Relaxed structures: ZrTe

In ZrTe, a fraction x of the Te atoms was replaced by Se. Every composition used one cell of 6 atoms with 3 of these sites, and the atoms and the lattice relaxed.

ZrTe (P-6m2), relaxed in vdW-DF-C09 (SIESTA):
{"group": "P-6m2", "cell": {"a": 3.763, "c": 3.896}, "sites": [["Te", "1d", "1/3", "2/3", 0.5], ["Zr", "1a", 0, 0, 0]]}

Zr3Te2Se (R32), relaxed in LDA (VASP):
{"group": "R32", "cell": {"a": 6.333, "c": 11.251}, "sites": [["Se", "3b", 0, 0, 0.5], ["Te", "6c", 0, 0, 0.1613], ["Zr", "9d", 0, 0.6529, 0]]}

Zr3Te2Se (R32), relaxed in r2SCAN+rVV10 (our DFT code):
{"group": "R32", "cell": {"a": 6.44, "c": 11.365}, "sites": [["Se", "3a", 0, 0, 0], ["Te", "6c", 0, 0, 0.338], ["Zr", "9e", 0, 0.6539, 0.5]]}

Zr3Te2Se (R32), relaxed in rMS-RPBEl (VASP):
{"group": "R32", "cell": {"a": 6.43, "c": 11.391}, "sites": [["Se", "3a", 0, 0, 0], ["Te", "6c", 0, 0, 0.3385], ["Zr", "9e", 0, 0.6536, 0.5]]}

Zr3Te2Se (R32), relaxed in HISS (our DFT code):
{"group": "R32", "cell": {"a": 6.414, "c": 11.302}, "sites": [["Se", "3b", 0, 0, 0.5], ["Te", "6c", 0, 0, 0.1621], ["Zr", "9d", 0, 0.6542, 0]]}

Zr3Te2Se (R32), relaxed in vdW-DF-C09 (SIESTA):
{"group": "R32", "cell": {"a": 6.405, "c": 11.45}, "sites": [["Se", "3a", 0, 0, 0], ["Te", "6c", 0, 0, 0.3386], ["Zr", "9e", 0, 0.653, 0.5]]}

Zr3TeSe2 (R32), relaxed in r2SCAN+rVV10 (our DFT code):
{"group": "R32", "cell": {"a": 6.317, "c": 11.118}, "sites": [["Se", "6c", 0, 0, 0.3301], ["Te", "3a", 0, 0, 0], ["Zr", "9e", 0, 0.6792, 0.5]]}

Zr3TeSe2 (R32), relaxed in HSE06 (our DFT code):
{"group": "R32", "cell": {"a": 6.298, "c": 11.073}, "sites": [["Se", "6c", 0, 0, 0.3301], ["Te", "3a", 0, 0, 0], ["Zr", "9e", 0, 0.679, 0.5]]}

ZrSe (P-6m2), relaxed in rMS-RPBEl (VASP):
{"group": "P-6m2", "cell": {"a": 3.57, "c": 3.631}, "sites": [["Se", "1d", "1/3", "2/3", 0.5], ["Zr", "1a", 0, 0, 0]]}

ZrSe (P-6m2), relaxed in HISS (our DFT code):
{"group": "P-6m2", "cell": {"a": 3.55, "c": 3.602}, "sites": [["Se", "1d", "1/3", "2/3", 0.5], ["Zr", "1a", 0, 0, 0]]}
